Crystal record: B4AlP3Sb2 (Imm2)

B4AlP3Sb2 was modelled from Ga4AlP3Sb2 (Imm2; itself made from GaP by substitution) by replacing Ga by B.

VASP relaxed the cell in r2SCAN, with PBE PAW potentials (B, Al, P, Sb), a 520 eV cutoff, Gaussian smearing of 0.1 eV. A copy was also relaxed with PBEsol (VASP) and the machine-learned potential PET-MAD-S 1.6.

Computing times, on virtual CPUs of a shared Intel Xeon server
Method | k-points | One run
r2SCAN (VASP) | 9×9×9 | 3.7 min on 2 CPUs
PBEsol (VASP) | 9×9×9 | 3 min on 1 CPU
HSE06 (VASP) | 5×5×5 | 9.5 min on 16 CPUs
PET-MAD-S 1.6 | n/a | under 1 s on 1 CPU
One run is the wall time to compute the 10-atom cell from scratch, at fixed geometry with those k-points, plus any analysis of its bands, orbitals and charges, which differs between methods.

The formation energy's elemental references include orthorhombic P. The density of states is a broadened average over interpolated bands, and can be 20% or more from the value at the Fermi level itself.

The crystal is orthorhombic (Imm2). Its primitive cell in POSCAR format:
B4AlP3Sb2
1.0
0 -3.4445 0
-3.5433 0 0
1.7717 -1.7222 -12.8709
Al P B Sb
1 3 4 2
Direct
0.4164 0.5836 0.1672
0.6408 0.8592 0.7184
0.0571 0.4429 0.8857
0.4733 0.0267 0.0535
0.0158 0.9842 0.9684
0.7892 0.2108 0.4215
0.182 0.818 0.6361
0.5992 0.4008 0.8017
0.8408 0.6592 0.3184
0.2354 0.2646 0.5292

At 0 K, PET-MAD-S 1.6 finds no imaginary vibration in a supercell of 80 atoms.

Property | r2SCAN | PBEsol | PET-MAD-S 1.6
Formation energy (eV/atom) | 0.014 | 0.061 | −0.028
Volume per atom (Å³) | 15.71 | 15.54 | 15.64
Bulk modulus (GPa) | n/a | n/a | 122
Density of states at E_F (states/eV per atom) | 0.15 | 0.17 | n/a

It has no band gap in r2SCAN.